Relaxed structures: W4S4Se3Te

The amount of Cr in W4S4Se3Te was varied, by putting it in place of one W atom (site 2 of 4) in cells of 24 and 12 atoms. In each cell the atoms and the lattice relaxed.

W4S4Se3Te (Pm), relaxed in r2SCAN+rVV10 (VASP):
{"group": "Pm", "cell": {"a": 5.627, "b": 3.267, "c": 13.148, "beta": 90.69}, "sites": [["S", "1a", 0.3105, 0, 0.1399], ["S", "1a", 0.6897, 0, 0.8572], ["S", "1b", 0.1828, 0.5, 0.6296], ["S", "1b", 0.8167, 0.5, 0.3689], ["Se", "1a", 0.3155, 0, 0.3843], ["Se", "1a", 0.6855, 0, 0.6118], ["Se", "1b", 0.8078, 0.5, 0.1238], ["Te", "1b", 0.1915, 0.5, 0.8909], ["W", "1a", 0.3564, 0, 0.7424], ["W", "1a", 0.6467, 0, 0.2543], ["W", "1b", 0.1461, 0.5, 0.2542], ["W", "1b", 0.8509, 0.5, 0.7427]]}

W4S4Se3Te (Pm), relaxed in rev-vdW-DF2 (VASP):
{"group": "Pm", "cell": {"a": 5.619, "b": 3.265, "c": 13.06, "beta": 90.68}, "sites": [["S", "1a", 0.3104, 0, 0.1378], ["S", "1a", 0.6898, 0, 0.8594], ["S", "1b", 0.1829, 0.5, 0.6277], ["S", "1b", 0.8166, 0.5, 0.3706], ["Se", "1a", 0.3151, 0, 0.3864], ["Se", "1a", 0.6859, 0, 0.6098], ["Se", "1b", 0.8073, 0.5, 0.1212], ["Te", "1b", 0.192, 0.5, 0.8935], ["W", "1a", 0.3564, 0, 0.7425], ["W", "1a", 0.6466, 0, 0.2541], ["W", "1b", 0.1458, 0.5, 0.2538], ["W", "1b", 0.8513, 0.5, 0.7431]]}

Cr substituting for W (site 2 of 4) in W4S4Se3Te (Pm), 12.5% Cr, relaxed in r2SCAN+rVV10 (VASP):
24
Lattice="-5.6076 3.2574 0.0585 5.6076 3.2574 -0.0585 0.1468 3.2574 -13.1097" pbc="T T T"
Se -0.978 8.144 -11.481
Se -0.922 4.886 -11.437
S 1.813 6.468 -11.247
S -3.795 6.562 -11.188
Cr 0.916 4.886 -9.78
W -1.885 6.512 -9.753
W 3.723 6.517 -9.811
W 0.919 8.144 -9.784
S -0.882 4.886 -8.299
S 4.675 4.886 -8.311
Se 1.837 3.302 -8.12
Se 1.837 6.47 -8.12
Se -1.712 3.259 -5.085
Se -1.712 6.513 -5.085
S 1.078 4.886 -4.879
S -4.529 4.886 -4.824
W -0.785 1.629 -3.371
W 2.047 3.258 -3.402
W -0.785 4.886 -3.367
W -3.561 3.257 -3.343
S -1.692 3.256 -1.852
S 3.915 3.258 -1.911
Te 1.119 1.629 -1.436
Te 1.122 4.886 -1.431

Cr substituting for W (site 2 of 4) in W4S4Se3Te (Pm), 12.5% Cr, relaxed in rev-vdW-DF2 (VASP):
24
Lattice="-5.5997 3.2544 0.055 5.5997 3.2544 -0.055 0.1393 3.2544 -13.0165" pbc="T T T"
Se -0.918 4.882 -11.391
Se -0.978 8.136 -11.438
S 1.81 6.458 -11.192
S -3.789 6.559 -11.137
Cr 0.915 4.882 -9.716
W -1.879 6.509 -9.687
W 3.721 6.508 -9.742
W 0.914 8.136 -9.72
S -0.876 4.882 -8.222
S 4.669 4.882 -8.225
Se 1.832 3.301 -8.038
Se 1.832 6.462 -8.038
Se -1.716 3.257 -5.075
Se -1.716 6.506 -5.075
S 1.068 4.882 -4.867
S -4.53 4.882 -4.817
W 2.034 3.255 -3.375
W -0.791 1.627 -3.342
W -3.565 3.254 -3.32
W -0.79 4.882 -3.337
S 3.9 3.256 -1.863
S -1.699 3.253 -1.808
Te 1.11 1.627 -1.39
Te 1.114 4.882 -1.384

Cr substituting for W (site 2 of 4) in W4S4Se3Te (Pm), 25% Cr, relaxed in r2SCAN+rVV10 (VASP):
12
Lattice="0 -3.246 0 -5.5847 0 0.0864 0.2195 0 -13.0421" pbc="T T T"
Se -0.885 -1.623 -11.39
S -3.774 0 -11.07
W -1.836 0 -9.696
Cr -4.634 -1.623 -9.649
S -0.831 -1.623 -8.242
Se -3.733 0 -8.036
Se -1.682 0 -5.061
S -4.485 -1.623 -4.786
W -0.747 -1.623 -3.347
W -3.515 0 -3.307
S -1.644 0 -1.822
Te -4.425 -1.623 -1.328

Cr substituting for W (site 2 of 4) in W4S4Se3Te (Pm), 25% Cr, relaxed in rev-vdW-DF2 (VASP):
12
Lattice="0 -3.2427 0 -5.5744 0 0.087 0.222 0 -12.9468" pbc="T T T"
Se -0.881 -1.621 -11.34
S -3.77 0 -11.009
Cr -4.628 -1.621 -9.58
W -1.828 0 -9.626
S -0.824 -1.621 -8.158
Se -3.728 0 -7.951
Se -1.677 0 -5.053
S -4.476 -1.621 -4.778
W -0.742 -1.621 -3.32
W -3.509 0 -3.283
S -1.64 0 -1.78
Te -4.413 -1.621 -1.282
